Ag4IClBr2 (I-4)

Ag4IClBr2 was derived from Li2ClBr (I-42d) by replacing 50% of the Cl by I in an ordered pattern, then replacing Li by Ag.

We optimised the atoms and lattice with plane-wave PBEsol in our DFT code, keeping the symmetry. For comparison we relaxed it with the hybrid HSE06 (VASP) and the machine-learned potential PET-OMat-S.

Computing times, on virtual CPUs of a shared AMD EPYC server
Method | k-points | One run
PBEsol (our DFT code) | 6×6×6 | 76 s on 1 CPU
r2SCAN (our DFT code) | 6×6×6 | 47 s on 1 CPU
HISS (our DFT code) | 3×3×3 | 1.9 min on 1 CPU
HSE06 (VASP) | 3×3×3 | not given
PET-OMat-S | n/a | under 1 s on 1 CPU
One run is the wall time to compute the 8-atom cell from scratch, at fixed geometry with those k-points, plus any analysis of its bands, orbitals and charges, which differs between methods. Semilocal runs correct the energies, forces and stresses of HISS (our DFT code) and HSE06 (VASP) for a coarse k-mesh, and a single run's time leaves them out.

Spin-orbit coupling is left out of the properties listed below, though the crystal holds I. The formation energy's elemental references include the Br2 molecule and the I2 molecule. The HSE06 k-mesh is coarse, which can put its gap about 0.05 eV off.

data_Ag4IClBr2
_symmetry_space_group_name_H-M 'I-4'
_symmetry_Int_Tables_number 82
_cell_length_a 6.168
_cell_length_b 6.168
_cell_length_c 12.245
_cell_angle_alpha 90
_cell_angle_beta 90
_cell_angle_gamma 90
loop_
_atom_site_label
_atom_site_fract_x
_atom_site_fract_y
_atom_site_fract_z
Ag1 0.2363 0.2493 0.3814
I1 0.5 0 0.25
Cl1 0 0 0.5
Br1 0 0.5 0.25
Br2 0 0 0

Ag has 2 Br at 2.67, 1 Cl at 2.57 and 1 I at 2.76 Å.

At 0 K, PBEsol finds a vibration that is very soft or unstable, though the hybrid HISS in our DFT code finds no imaginary vibration at the zone centre.

Property | PBEsol | HSE06 | PET-OMat-S
Band gap (eV) | 0.99 | 2.50 | n/a
Formation energy (eV/atom) | −0.373 | −0.549 | −0.475
Volume per atom (Å³) | 29.11 | 31.44 | 31.65
Bulk modulus (GPa) | 36 | n/a | 28
Harmonic-mean electron mass (m_e) | 0.183 | 0.273 | n/a
Harmonic-mean hole mass (m_e) | 0.49 | 0.69 | n/a

In PBEsol the gap is direct; the valence edge is mainly Ag d and Br p; the conduction edge is mainly Ag s. HLE16 in the program VASP disagrees on the band gap, giving 3.58 eV.